Computed properties of Mg2Zn3SeTe4 (Cm)

This crystal was modelled from Mg2Cd3SeTe4 (Cm; itself made from CdTe by substitution) by replacing Cd by Zn.

Method
PBE: plane-wave DFT (GPAW), gave the structure
HSE06@PBE: hybrid DFT (GPAW), at the PBE geometry
PET-OMAD-S: machine-learned potential, relaxed for itself

Computing times, on virtual CPUs of a shared server
Method | k-points | One run
PBE (GPAW) | 5×4×5 | 6.6 min on 8 CPUs
HSE06@PBE (GPAW) | 3×2×3 | 5.6 min on 4 CPUs
PET-OMAD-S | n/a | under 1 s on 1 CPU
One run is the wall time to compute the 10-atom cell from scratch, at fixed geometry with those k-points, plus any analysis of its bands, orbitals and charges, which differs between methods.

Spin-orbit coupling is left out of the properties listed below, though the crystal holds Te.

Properties
Property | PBE | HSE06@PBE | PET-OMAD-S
Band gap (eV) | 1.44 | 2.24 | n/a
Formation energy (eV/atom) | −0.676 | n/a | −0.623
Volume per atom (Å³) | 29.89 | n/a | 28.70
Bulk modulus (GPa) | n/a | n/a | 44

In PBE the gap is nearly direct; the valence edge is mainly Te p; the conduction edge is mainly Zn s and Te s.

Stability
At 0 K, PET-OMAD-S finds no imaginary vibration in a supercell of 80 atoms.

Structure
The crystal is monoclinic (Cm). Its primitive cell in JSON:
{"lattice_angstrom": [[4.3911, 0.0, 0.0], [0.0, 1.6735, 5.9884], [-2.1956, -11.3734, -0.0251]], "species": ["Mg", "Mg", "Se", "Zn", "Zn", "Zn", "Te", "Te", "Te", "Te"], "fractional": [[0.998, 0.9643, 0.996], [0.2021, 0.2107, 0.4042], [0.4999, 0.7356, 0.9999], [0.4055, 0.4126, 0.8111], [0.8009, 0.8111, 0.6018], [0.5937, 0.5965, 0.1873], [0.8997, 0.1609, 0.7995], [0.3072, 0.5717, 0.6143], [0.6971, 0.9322, 0.3942], [0.0958, 0.3544, 0.1916]]}